Relaxed structures: Ru4Ir

The amount of Co in Ru4Ir was varied, by putting it in place of one Ru atom (site 4 of 5) in cells of 30 and 10 atoms. In each cell the atoms and the lattice relaxed.

Ru4Ir (P-6m2), relaxed in r2SCAN (VASP):
{"group": "P-6m2", "cell": {"a": 2.715, "c": 21.465}, "sites": [["Ir", "2g", 0, 0, 0.2005], ["Ru", "1a", 0, 0, 0], ["Ru", "1d", "1/3", "2/3", 0.5], ["Ru", "2g", 0, 0, 0.4005], ["Ru", "2h", "1/3", "2/3", 0.0981], ["Ru", "2h", "1/3", "2/3", 0.3026]]}

Ru4Ir (P-6m2), relaxed in PBEsol (VASP):
{"group": "P-6m2", "cell": {"a": 2.699, "c": 21.358}, "sites": [["Ir", "2g", 0, 0, 0.2005], ["Ru", "1a", 0, 0, 0], ["Ru", "1d", "1/3", "2/3", 0.5], ["Ru", "2g", 0, 0, 0.4006], ["Ru", "2h", "1/3", "2/3", 0.0982], ["Ru", "2h", "1/3", "2/3", 0.3026]]}

Co substituting for Ru (site 4 of 5) in Ru4Ir (P-6m2), 4.17% Co, relaxed in r2SCAN (VASP):
{"group": "P31m", "cell": {"a": 4.687, "c": 21.437}, "sites": [["Co", "1a", 0, 0, 0.4003], ["Ir", "1a", 0, 0, 0.2016], ["Ir", "1a", 0, 0, 0.799], ["Ir", "2b", "1/3", "2/3", 0.2016], ["Ir", "2b", "1/3", "2/3", 0.7994], ["Ru", "1a", 0, 0, 0.0005], ["Ru", "1a", 0, 0, 0.5983], ["Ru", "2b", "1/3", "2/3", 0.0003], ["Ru", "2b", "1/3", "2/3", 0.4006], ["Ru", "2b", "1/3", "2/3", 0.5984], ["Ru", "3c", 0, 0.3281, 0.3037], ["Ru", "3c", 0, 0.3285, 0.4988], ["Ru", "3c", 0, 0.3333, 0.9019], ["Ru", "3c", 0, 0.3336, 0.6967], ["Ru", "3c", 0, 0.3337, 0.099]]}

Co substituting for Ru (site 4 of 5) in Ru4Ir (P-6m2), 4.17% Co, relaxed in PBEsol (VASP):
{"group": "P31m", "cell": {"a": 4.66, "c": 21.326}, "sites": [["Co", "1a", 0, 0, 0.4003], ["Ir", "1a", 0, 0, 0.2016], ["Ir", "1a", 0, 0, 0.799], ["Ir", "2b", "1/3", "2/3", 0.2015], ["Ir", "2b", "1/3", "2/3", 0.7994], ["Ru", "1a", 0, 0, 0.0005], ["Ru", "1a", 0, 0, 0.5983], ["Ru", "2b", "1/3", "2/3", 0.0003], ["Ru", "2b", "1/3", "2/3", 0.4006], ["Ru", "2b", "1/3", "2/3", 0.5983], ["Ru", "3c", 0, 0.3286, 0.3036], ["Ru", "3c", 0, 0.3288, 0.4988], ["Ru", "3c", 0, 0.3333, 0.9018], ["Ru", "3c", 0, 0.3337, 0.0991], ["Ru", "3c", 0, 0.3337, 0.6968]]}

Co substituting for Ru (site 4 of 5) in Ru4Ir (P-6m2), 12.5% Co, spin-polarized, relaxed in r2SCAN (VASP):
10
Lattice="2.7042 0 0 -1.3521 2.3419 0 0 0 21.2821" pbc="T T T"
Ru 0 0 0.024
Ru 0 1.561 2.136
Ir 0 0 4.342
Ru 0 1.561 6.513
Co 0 0 8.521
Ru 0 1.561 10.575
Ru 0 0 12.68
Ru 0 1.561 14.79
Ir 0 0 16.992
Ru 0 1.561 19.197

Co substituting for Ru (site 4 of 5) in Ru4Ir (P-6m2), 12.5% Co, spin-polarized, relaxed in PBEsol (VASP):
10
Lattice="2.6874 0 0 -1.3437 2.3274 0 0 0 21.1279" pbc="T T T"
Ru 0 0 0.028
Ru 0 1.552 2.133
Ir 0 0 4.325
Ru 0 1.552 6.488
Co 0 0 8.463
Ru 0 1.552 10.471
Ru 0 0 12.573
Ru 0 1.552 14.676
Ir 0 0 16.866
Ru 0 1.552 19.054
